Crystal record: Lu2AuO2 (I4/mmm)

This crystal was derived from Y2AuO2 (I4/mmm) by replacing Y by Lu.

r2SCAN: meta-GGA DFT (our DFT code), gave the structure
PBEsol: plane-wave DFT (our DFT code), relaxed for itself

Computing times, on virtual CPUs of a shared AMD EPYC server
Method | k-points | One run
r2SCAN (our DFT code) | 10×10×10 | 46 s on 1 CPU
PBEsol (our DFT code) | 10×10×10 | 33 s on 1 CPU
r2SCAN+rVV10 (VASP) | 10×10×10 | not given
OFR2 (VASP) | 10×10×10 | not given
HSE06 (our DFT code) | 8×8×8 | 27 s on 6 CPUs
One run is the wall time to compute the 5-atom cell from scratch, at fixed geometry with those k-points, plus any analysis of its bands, orbitals and charges, which differs between methods.

The plasma energy is the unscreened one, from the bands' slopes on the Fermi surface, which was sampled on a fine grid of its own, and not on the k-mesh. It is not the plasmon's energy, which is shifted by transitions between bands. Among metals that have been measured, Drude fits to optical data mostly come within 10% of such values for simple and noble metals. They are up to about 40% lower for transition metals and their compounds, and lower still for strongly correlated ones. The mean over directions is a root mean square, and can be far from the value in any one direction: here the values in the basal plane and along c differ more than tenfold. In so anisotropic a metal, the value for the direction that conducts least is rough, and can be off twofold or more. Spin-orbit coupling can matter with Au: in tests on metals with 5d elements, it lowered the plasma energy by 5% typically and 17% at most. The resistivity is only the part that phonons cause in a perfect, ordered crystal, by the Boltzmann equation with harmonic phonons and no thermal expansion. In tests, half of 74 compounds measured 1.1 to 2 times r2SCAN's value, or 1.2 to 2.1 times PBEsol's, in part from their defects. A quarter measured more, carbides often several times as much, and a few about a third less than was computed. Oxides are less sure: in IrO₂, both functionals give only about a quarter of a clean crystal's value. Spin-orbit coupling is left out, and can matter with Au: in tests with Ta, W, Re, Ir and Pt, leaving it out put the resistivity 4 to 36% low. The mean over directions is the inverse of the mean conductivity, and is near a polycrystal's value.

Tetragonal, I4/mmm (No. 139), with a = 3.783 Å, c = 11.570 Å
O 4d (0, 1/2, 1/4)
Lu 4e (0, 0, 0.3432)
Au 2a (0, 0, 0)

Property | Method and value
Formation energy (eV/atom) | r2SCAN gives −2.816, PBEsol gives −2.605
Volume per atom (Å³) | r2SCAN gives 16.56, PBEsol gives 16.22
Resistivity from phonons at 300 K (mean over directions), in μΩ cm | r2SCAN gives 19.6, PBEsol gives 18.7
Drude plasma energy (mean over directions), in eV | r2SCAN gives 4.52, PBEsol gives 4.41

It has no band gap in r2SCAN. It has none in HSE06 either.

At 0 K, r2SCAN finds no imaginary vibration in a supercell of 320 atoms, though the machine-learned potential MACE-MPA-0 finds a vibration that is very soft or unstable.